Relaxed structures: Pd2Se3

In Pd2Se3, every Pd atom was replaced by Ni, Sb or Pt. Each began in the structure of Pd2Se3, and the atoms and the lattice relaxed within its symmetry.

Pd2Se3 (R-3m), relaxed in vdW-DF-cx (SIESTA):
{"group": "R-3m", "cell": {"a": 3.717, "c": 23.916}, "sites": [["Pd", "6c", 0, 0, 0.4001], ["Se", "3a", 0, 0, 0], ["Se", "6c", 0, 0, 0.2118]]}

Ni2Se3 (R-3m), relaxed in r2SCAN+rVV10 (our DFT code) (doubtful):
{"group": "R-3m", "cell": {"a": 3.5, "c": 23.841}, "sites": [["Ni", "6c", 0, 0, 0.3986], ["Se", "3a", 0, 0, 0], ["Se", "6c", 0, 0, 0.2194]]}

Ni2Se3 (R-3m), relaxed in rVV10 (our DFT code):
{"group": "R-3m", "cell": {"a": 3.579, "c": 24.345}, "sites": [["Ni", "6c", 0, 0, 0.3993], ["Se", "3a", 0, 0, 0], ["Se", "6c", 0, 0, 0.2195]]}

Ni2Se3 (R-3m), relaxed in vdW-DF-cx (SIESTA):
{"group": "R-3m", "cell": {"a": 3.49, "c": 23.831}, "sites": [["Ni", "6c", 0, 0, 0.3993], ["Se", "3a", 0, 0, 0], ["Se", "6c", 0, 0, 0.2179]]}

Sb2Se3 (R-3m), relaxed in r2SCAN+rVV10 (our DFT code):
{"group": "R-3m", "cell": {"a": 4.03, "c": 28.977}, "sites": [["Sb", "6c", 0, 0, 0.3981], ["Se", "3a", 0, 0, 0], ["Se", "6c", 0, 0, 0.2152]]}

Sb2Se3 (R-3m), relaxed in rVV10 (our DFT code):
{"group": "R-3m", "cell": {"a": 4.127, "c": 28.709}, "sites": [["Sb", "6c", 0, 0, 0.4], ["Se", "3a", 0, 0, 0], ["Se", "6c", 0, 0, 0.2121]]}

Sb2Se3 (R-3m), relaxed in vdW-DF-cx (SIESTA):
{"group": "R-3m", "cell": {"a": 4.065, "c": 28.209}, "sites": [["Sb", "6c", 0, 0, 0.4003], ["Se", "3a", 0, 0, 0], ["Se", "6c", 0, 0, 0.2102]]}

Pt2Se3 (R-3m), relaxed in r2SCAN+rVV10 (our DFT code):
{"group": "R-3m", "cell": {"a": 3.733, "c": 24.258}, "sites": [["Pt", "6c", 0, 0, 0.4009], ["Se", "3a", 0, 0, 0], ["Se", "6c", 0, 0, 0.2167]]}

Pt2Se3 (R-3m), relaxed in rVV10 (our DFT code):
{"group": "R-3m", "cell": {"a": 3.821, "c": 24.762}, "sites": [["Pt", "6c", 0, 0, 0.4012], ["Se", "3a", 0, 0, 0], ["Se", "6c", 0, 0, 0.2166]]}

Pt2Se3 (R-3m), relaxed in vdW-DF-cx (SIESTA):
{"group": "R-3m", "cell": {"a": 3.733, "c": 24.263}, "sites": [["Pt", "6c", 0, 0, 0.4009], ["Se", "3a", 0, 0, 0], ["Se", "6c", 0, 0, 0.2146]]}

Ni2Se3 (R-3m), held on the lattice of Pd2Se3, relaxed in r2SCAN+rVV10 (our DFT code):
{"group": "R-3m", "cell": {"a": 3.709, "c": 23.864}, "sites": [["Ni", "6c", 0, 0, 0.3969], ["Se", "3a", 0, 0, 0], ["Se", "6c", 0, 0, 0.2253]]}

Ni2Se3 (R-3m), held on the lattice of Pd2Se3, relaxed in rVV10 (our DFT code):
{"group": "R-3m", "cell": {"a": 3.791, "c": 24.474}, "sites": [["Ni", "6c", 0, 0, 0.3979], ["Se", "3a", 0, 0, 0], ["Se", "6c", 0, 0, 0.2255]]}

Ni2Se3 (R-3m), held on the lattice of Pd2Se3, relaxed in vdW-DF-cx (SIESTA):
{"group": "R-3m", "cell": {"a": 3.717, "c": 23.927}, "sites": [["Ni", "6c", 0, 0, 0.3981], ["Se", "3a", 0, 0, 0], ["Se", "6c", 0, 0, 0.2241]]}
